Computed properties of CaReH9 (P63/mmc)

CaReH9 was built from SrReH9 (P63/mmc; itself made from BaReH9 by substitution) by replacing Sr by Ca.

Method
VASP relaxed the cell in PBE, with PBE PAW potentials (H, Ca_sv, Re), a 520 eV cutoff, Gaussian smearing of 0.02 eV. That geometry also served for the hybrid HSE06@PBE (GPAW).

Computing times, on virtual CPUs of a shared server
Method | k-points | One run
PBE (VASP) | 5×5×3 | not given
r2SCAN (Quantum ESPRESSO) | 5×5×3 | 2.5 min on 2 CPUs
HSE06@PBE (GPAW) | 3×3×1 | not given
PET-OMat-S+D3(BJ) | n/a | under 1 s on 1 CPU
One run is the wall time to compute the 22-atom cell from scratch, at fixed geometry with those k-points, plus any analysis of its bands, orbitals and charges, which differs between methods.

Spin-orbit coupling is left out of the properties listed below, though the crystal holds Re.

Structure
The crystal is hexagonal (P63/mmc). Its primitive cell in extended XYZ format, in Å:
22
Lattice="4.8932 0 0 -2.4466 4.2376 0 0 0 8.8714" pbc="T T T"
H 2.447 0.2 7.861
H 3.497 2.019 7.861
H 1.396 2.019 7.861
H 1.05 2.219 3.425
H 1 0.577 6.654
H 0 1.154 2.218
H -1.447 3.66 2.218
H 3.893 0.577 6.654
H 2.447 3.083 6.654
H 1.447 3.66 2.218
H 3.497 2.019 5.446
H 0 4.038 1.01
H 1.05 2.219 1.01
H 1.396 2.019 5.446
H 2.447 0.2 5.446
H -1.05 2.219 3.425
H 0 4.038 3.425
H -1.05 2.219 1.01
Ca 0 0 4.436
Ca 0 0 0
Re 2.447 1.413 6.654
Re 0 2.825 2.218

Properties
Property | PBE | HSE06@PBE
Band gap (eV) | 3.27 | 4.46
Formation energy (eV/atom) | −0.206 | n/a
Volume per atom (Å³) | 8.36 | n/a
Mean static permittivity | 27.5 | n/a

In PBE the gap is direct; the valence edge is mainly H s and Re p; the conduction edge is mainly Re d. Local-orbital LDA in the program SIESTA disagrees on the formation energy, giving −0.490 eV/atom.

Stability
At 0 K, PBE finds it unstable, with imaginary vibration at the zone centre (down to 170i cm⁻¹).